Ti2IrCu5 (C222)

This crystal was derived from Ti2IrAl5 (C222; itself made from TiAl3 by substitution) by replacing Al by Cu.

Structure relaxed by r2SCAN in our DFT code. Relaxed separately: PBEsol (our DFT code).

Computing times, on virtual CPUs of a shared AMD EPYC server
Method | k-points | One run
r2SCAN (our DFT code) | 9×9×7 | 2 min on 1 CPU
PBEsol (our DFT code) | 9×9×7 | 78 s on 1 CPU
rSCAN (VASP) | 9×9×7 | not given
TM (VASP) | 9×9×7 | not given
HSE06 (our DFT code) | 7×7×6 | 1.7 min on 6 CPUs
HISS+SOC (our DFT code) | 7×7×6 | 5.3 min on 16 CPUs
One run is the wall time to compute the 8-atom cell from scratch, at fixed geometry with those k-points, plus any analysis of its bands, orbitals and charges, which differs between methods.

The resistivity is only the part that phonons cause in a perfect, ordered crystal, by the Boltzmann equation with harmonic phonons and no thermal expansion. In tests, half of 74 compounds measured 1.1 to 2 times r2SCAN's value, or 1.2 to 2.1 times PBEsol's, in part from their defects. A quarter measured more, carbides often several times as much, and a few about a third less than was computed. Spin-orbit coupling is left out, and can matter with Ir: in tests with Ta, W, Re, Ir and Pt, leaving it out put the resistivity 4 to 36% low. The mean over directions is the inverse of the mean conductivity, and is near a polycrystal's value.

The crystal is orthorhombic (C222). Its primitive cell in extended XYZ format, in Å:
8
Lattice="2.628 -3.717 0 2.628 3.717 0 0 0 5.319" pbc="T T T"
Cu 1.314 -1.858 4.13
Cu 0 0 0
Cu 2.628 0 0
Cu 1.314 1.858 1.189
Cu 0 0 2.659
Ti 1.314 1.858 3.895
Ti 1.314 -1.858 1.424
Ir 2.628 0 2.659

At 0 K, r2SCAN finds no imaginary vibration in a supercell of 144 atoms.

Method | Formation energy (eV/atom) | Volume per atom (Å³) | Resistivity from phonons at 300 K (mean over directions), in μΩ cm | Bulk modulus (GPa)
r2SCAN | −0.244 | 12.99 | 34.0 | n/a
PBEsol | −0.227 | 12.79 | 39.5 | 183

It has no band gap in r2SCAN. It has none in HSE06 or HISS+SOC either.